Relaxed structures: Ti3CN2

In Ti3CN2, one Ti atom in 12 (next to 6 N) was replaced by Zr, Sn or Hf. All runs used one cell of 24 atoms, in which the atoms and the lattice relaxed.

Ti3CN2 (P-3m1), relaxed in r2SCAN (VASP):
{"group": "P-3m1", "cell": {"a": 3.02, "c": 7.397}, "sites": [["C", "1b", 0, 0, 0.5], ["N", "2d", "1/3", "2/3", 0.8375], ["Ti", "1a", 0, 0, 0], ["Ti", "2d", "1/3", "2/3", 0.3351]]}

Zr substituting for Ti (next to 6 N) in Ti3CN2 (P-3m1), 1 in 12, relaxed in r2SCAN (VASP):
{"group": "P-3m1", "cell": {"a": 6.093, "c": 7.452}, "sites": [["C", "1b", 0, 0, 0.5], ["C", "3f", 0, 0.5, 0.5], ["N", "2d", "1/3", "2/3", 0.1628], ["N", "6i", 0.1711, 0.3422, 0.8332], ["Ti", "2d", "1/3", "2/3", 0.6651], ["Ti", "3e", 0, 0.5, 0], ["Ti", "6i", 0.168, 0.3361, 0.3384], ["Zr", "1a", 0, 0, 0]]}

Zr substituting for Ti (next to 6 N) in Ti3CN2 (P-3m1), 1 in 12, relaxed in PBE (VASP):
{"group": "P-3m1", "cell": {"a": 6.103, "c": 7.463}, "sites": [["C", "1b", 0, 0, 0.5], ["C", "3f", 0, 0.5, 0.5], ["N", "2d", "1/3", "2/3", 0.1632], ["N", "6i", 0.1711, 0.3422, 0.8327], ["Ti", "2d", "1/3", "2/3", 0.6649], ["Ti", "3e", 0, 0.5, 0], ["Ti", "6i", 0.168, 0.3361, 0.3381], ["Zr", "1a", 0, 0, 0]]}

Sn substituting for Ti (next to 6 N) in Ti3CN2 (P-3m1), 1 in 12, relaxed in r2SCAN (VASP):
{"group": "P-3m1", "cell": {"a": 6.096, "c": 7.473}, "sites": [["C", "1b", 0, 0, 0.5], ["C", "3f", 0, 0.5, 0.5], ["N", "2d", "1/3", "2/3", 0.1629], ["N", "6i", 0.1686, 0.3371, 0.8373], ["Sn", "1a", 0, 0, 0], ["Ti", "2d", "1/3", "2/3", 0.659], ["Ti", "3e", 0, 0.5, 0], ["Ti", "6i", 0.1691, 0.3382, 0.3399]]}

Sn substituting for Ti (next to 6 N) in Ti3CN2 (P-3m1), 1 in 12, relaxed in PBE (VASP):
{"group": "P-3m1", "cell": {"a": 6.114, "c": 7.487}, "sites": [["C", "1b", 0, 0, 0.5], ["C", "3f", 0, 0.5, 0.5], ["N", "2d", "1/3", "2/3", 0.1632], ["N", "6i", 0.1692, 0.3384, 0.8363], ["Sn", "1a", 0, 0, 0], ["Ti", "2d", "1/3", "2/3", 0.6589], ["Ti", "3e", 0, 0.5, 0], ["Ti", "6i", 0.1691, 0.3382, 0.3398]]}

Hf substituting for Ti (next to 6 N) in Ti3CN2 (P-3m1), 1 in 12, relaxed in r2SCAN (VASP):
{"group": "P-3m1", "cell": {"a": 6.084, "c": 7.441}, "sites": [["C", "1b", 0, 0, 0.5], ["C", "3f", 0, 0.5, 0.5], ["Hf", "1a", 0, 0, 0], ["N", "2d", "1/3", "2/3", 0.1629], ["N", "6i", 0.1694, 0.3388, 0.8351], ["Ti", "2d", "1/3", "2/3", 0.6647], ["Ti", "3e", 0, 0.5, 0], ["Ti", "6i", 0.1681, 0.3362, 0.3383]]}

Hf substituting for Ti (next to 6 N) in Ti3CN2 (P-3m1), 1 in 12, relaxed in PBE (VASP):
{"group": "P-3m1", "cell": {"a": 6.096, "c": 7.455}, "sites": [["C", "1b", 0, 0, 0.5], ["C", "3f", 0, 0.5, 0.5], ["Hf", "1a", 0, 0, 0], ["N", "2d", "1/3", "2/3", 0.1633], ["N", "6i", 0.1696, 0.3393, 0.8344], ["Ti", "2d", "1/3", "2/3", 0.6647], ["Ti", "3e", 0, 0.5, 0], ["Ti", "6i", 0.1681, 0.3362, 0.3381]]}
